Relaxed structures: Cu2In3

In Cu2In3, one In atom in 18 (11-fold site) was replaced by Zn, Cd or Sn. All runs used one cell of 30 atoms, in which the atoms and the lattice relaxed.

Cu2In3 (P-3m1), relaxed in r2SCAN:
{"group": "P-3m1", "cell": {"a": 4.492, "c": 5.51}, "sites": [["Cu", "2d", "1/3", "2/3", 0.8434], ["In", "1a", 0, 0, 0], ["In", "2d", "1/3", "2/3", 0.3505]]}

Cu2In3 (P-3m1), relaxed in PBEsol:
{"group": "P-3m1", "cell": {"a": 4.47, "c": 5.473}, "sites": [["Cu", "2d", "1/3", "2/3", 0.1539], ["In", "1a", 0, 0, 0], ["In", "2d", "1/3", "2/3", 0.6482]]}

Cu2In3 (P-3m1), relaxed in r2SCAN+D3(BJ):
{"group": "P-3m1", "cell": {"a": 4.466, "c": 5.456}, "sites": [["Cu", "2d", "1/3", "2/3", 0.8439], ["In", "1a", 0, 0, 0], ["In", "2d", "1/3", "2/3", 0.351]]}

Zn substituting for In (11-fold site) in Cu2In3 (P-3m1), 1 in 18, relaxed in r2SCAN:
{"group": "P31m", "cell": {"a": 7.782, "c": 10.814}, "sites": [["Cu", "1a", 0, 0, 0.0832], ["Cu", "1a", 0, 0, 0.5605], ["Cu", "2b", "1/3", "2/3", 0.0772], ["Cu", "2b", "1/3", "2/3", 0.5781], ["Cu", "3c", 0, 0.3228, 0.4241], ["Cu", "3c", 0, 0.333, 0.9248], ["In", "1a", 0, 0, 0.8218], ["In", "2b", "1/3", "2/3", 0.3233], ["In", "2b", "1/3", "2/3", 0.8244], ["In", "3c", 0, 0.3196, 0.1806], ["In", "3c", 0, 0.332, 0.6757], ["In", "3c", 0, 0.6639, 0.4941], ["In", "3c", 0, 0.6659, 0.0021], ["Zn", "1a", 0, 0, 0.3242]]}

Zn substituting for In (11-fold site) in Cu2In3 (P-3m1), 1 in 18, relaxed in PBEsol:
{"group": "P31m", "cell": {"a": 7.751, "c": 10.725}, "sites": [["Cu", "1a", 0, 0, 0.4396], ["Cu", "1a", 0, 0, 0.9185], ["Cu", "2b", "1/3", "2/3", 0.4241], ["Cu", "2b", "1/3", "2/3", 0.9246], ["Cu", "3c", 0, 0.6667, 0.0734], ["Cu", "3c", 0, 0.6771, 0.5742], ["In", "1a", 0, 0, 0.1787], ["In", "2b", "1/3", "2/3", 0.1767], ["In", "2b", "1/3", "2/3", 0.678], ["In", "3c", 0, 0.3341, 0.998], ["In", "3c", 0, 0.3363, 0.506], ["In", "3c", 0, 0.6679, 0.3233], ["In", "3c", 0, 0.6808, 0.8185], ["Zn", "1a", 0, 0, 0.6761]]}

Zn substituting for In (11-fold site) in Cu2In3 (P-3m1), 1 in 18, relaxed in r2SCAN+D3(BJ):
{"group": "P31m", "cell": {"a": 7.728, "c": 10.735}, "sites": [["Cu", "1a", 0, 0, 0.4375], ["Cu", "1a", 0, 0, 0.9166], ["Cu", "2b", "1/3", "2/3", 0.4227], ["Cu", "2b", "1/3", "2/3", 0.9231], ["Cu", "3c", 0, 0.6667, 0.0751], ["Cu", "3c", 0, 0.6759, 0.5758], ["In", "1a", 0, 0, 0.1778], ["In", "2b", "1/3", "2/3", 0.176], ["In", "2b", "1/3", "2/3", 0.6771], ["In", "3c", 0, 0.3339, 0.998], ["In", "3c", 0, 0.3354, 0.506], ["In", "3c", 0, 0.6679, 0.3242], ["In", "3c", 0, 0.6799, 0.8194], ["Zn", "1a", 0, 0, 0.675]]}

Cd substituting for In (11-fold site) in Cu2In3 (P-3m1), 1 in 18, relaxed in r2SCAN:
{"group": "P31m", "cell": {"a": 7.797, "c": 10.892}, "sites": [["Cd", "1a", 0, 0, 0.325], ["Cu", "1a", 0, 0, 0.0745], ["Cu", "1a", 0, 0, 0.5761], ["Cu", "2b", "1/3", "2/3", 0.0773], ["Cu", "2b", "1/3", "2/3", 0.5762], ["Cu", "3c", 0, 0.3323, 0.9236], ["Cu", "3c", 0, 0.3376, 0.4249], ["In", "1a", 0, 0, 0.823], ["In", "2b", "1/3", "2/3", 0.3233], ["In", "2b", "1/3", "2/3", 0.8241], ["In", "3c", 0, 0.3265, 0.1778], ["In", "3c", 0, 0.3342, 0.6759], ["In", "3c", 0, 0.6651, 0.001], ["In", "3c", 0, 0.67, 0.4968]]}

Cd substituting for In (11-fold site) in Cu2In3 (P-3m1), 1 in 18, relaxed in PBEsol:
{"group": "P31m", "cell": {"a": 7.758, "c": 10.812}, "sites": [["Cd", "1a", 0, 0, 0.6749], ["Cu", "1a", 0, 0, 0.4245], ["Cu", "1a", 0, 0, 0.926], ["Cu", "2b", "1/3", "2/3", 0.4256], ["Cu", "2b", "1/3", "2/3", 0.9243], ["Cu", "3c", 0, 0.3328, 0.0749], ["Cu", "3c", 0, 0.3372, 0.5739], ["In", "1a", 0, 0, 0.1772], ["In", "2b", "1/3", "2/3", 0.1769], ["In", "2b", "1/3", "2/3", 0.6778], ["In", "3c", 0, 0.326, 0.8214], ["In", "3c", 0, 0.3342, 0.3233], ["In", "3c", 0, 0.6653, 0.9991], ["In", "3c", 0, 0.6698, 0.5035]]}

Cd substituting for In (11-fold site) in Cu2In3 (P-3m1), 1 in 18, relaxed in r2SCAN+D3(BJ):
{"group": "P31m", "cell": {"a": 7.745, "c": 10.804}, "sites": [["Cd", "1a", 0, 0, 0.6748], ["Cu", "1a", 0, 0, 0.4233], ["Cu", "1a", 0, 0, 0.9251], ["Cu", "2b", "1/3", "2/3", 0.4243], ["Cu", "2b", "1/3", "2/3", 0.9231], ["Cu", "3c", 0, 0.6624, 0.5751], ["Cu", "3c", 0, 0.6673, 0.0762], ["In", "1a", 0, 0, 0.1767], ["In", "2b", "1/3", "2/3", 0.1764], ["In", "2b", "1/3", "2/3", 0.6771], ["In", "3c", 0, 0.33, 0.5032], ["In", "3c", 0, 0.3346, 0.9989], ["In", "3c", 0, 0.6657, 0.3239], ["In", "3c", 0, 0.6732, 0.822]]}

Sn substituting for In (11-fold site) in Cu2In3 (P-3m1), 1 in 18, relaxed in r2SCAN:
{"group": "P31m", "cell": {"a": 7.782, "c": 11.087}, "sites": [["Cu", "1a", 0, 0, 0.409], ["Cu", "1a", 0, 0, 0.9162], ["Cu", "2b", "1/3", "2/3", 0.4251], ["Cu", "2b", "1/3", "2/3", 0.9248], ["Cu", "3c", 0, 0.6618, 0.0796], ["Cu", "3c", 0, 0.6638, 0.5799], ["In", "1a", 0, 0, 0.1698], ["In", "2b", "1/3", "2/3", 0.1774], ["In", "2b", "1/3", "2/3", 0.6769], ["In", "3c", 0, 0.33, 0.0001], ["In", "3c", 0, 0.3313, 0.4978], ["In", "3c", 0, 0.6628, 0.8264], ["In", "3c", 0, 0.6662, 0.3249], ["Sn", "1a", 0, 0, 0.6705]]}

Sn substituting for In (11-fold site) in Cu2In3 (P-3m1), 1 in 18, relaxed in PBEsol:
{"group": "P31m", "cell": {"a": 7.741, "c": 11.013}, "sites": [["Cu", "1a", 0, 0, 0.0807], ["Cu", "1a", 0, 0, 0.5879], ["Cu", "2b", "1/3", "2/3", 0.0746], ["Cu", "2b", "1/3", "2/3", 0.5747], ["Cu", "3c", 0, 0.3356, 0.4216], ["Cu", "3c", 0, 0.3373, 0.9215], ["In", "1a", 0, 0, 0.8285], ["In", "2b", "1/3", "2/3", 0.3231], ["In", "2b", "1/3", "2/3", 0.8226], ["In", "3c", 0, 0.3339, 0.6756], ["In", "3c", 0, 0.3371, 0.1742], ["In", "3c", 0, 0.6681, 0.502], ["In", "3c", 0, 0.6694, 0], ["Sn", "1a", 0, 0, 0.328]]}

Sn substituting for In (11-fold site) in Cu2In3 (P-3m1), 1 in 18, relaxed in r2SCAN+D3(BJ):
{"group": "P31m", "cell": {"a": 7.732, "c": 11.0}, "sites": [["Cu", "1a", 0, 0, 0.0877], ["Cu", "1a", 0, 0, 0.5936], ["Cu", "2b", "1/3", "2/3", 0.0729], ["Cu", "2b", "1/3", "2/3", 0.5728], ["Cu", "3c", 0, 0.3385, 0.4203], ["Cu", "3c", 0, 0.3405, 0.9205], ["In", "1a", 0, 0, 0.8322], ["In", "2b", "1/3", "2/3", 0.3215], ["In", "2b", "1/3", "2/3", 0.8212], ["In", "3c", 0, 0.3338, 0.6754], ["In", "3c", 0, 0.3375, 0.1737], ["In", "3c", 0, 0.6704, 0.5026], ["In", "3c", 0, 0.6718, 0.0001], ["Sn", "1a", 0, 0, 0.3317]]}
